Relaxed structures: SmCo3B2

In SmCo3B2, every Co atom was replaced by Fe or Ni. Each began in the structure of SmCo3B2, and the atoms and the lattice relaxed within its symmetry.

SmCo3B2 (P6/mmm), spin-polarized, relaxed in r2SCAN (VASP) (doubtful):
{"group": "P6/mmm", "cell": {"a": 5.161, "c": 2.827}, "sites": [["B", "2c", "1/3", "2/3", 0], ["Co", "3g", 0, 0.5, 0.5], ["Sm", "1a", 0, 0, 0]]}

SmNi3B2 (P6/mmm), spin-polarized, unstable to distortion according to a learned potential, relaxed in rMS-RPBEl (VASP):
{"group": "P6/mmm", "cell": {"a": 5.117, "c": 2.984}, "sites": [["B", "2c", "1/3", "2/3", 0], ["Ni", "3g", 0, 0.5, 0.5], ["Sm", "1a", 0, 0, 0]]}
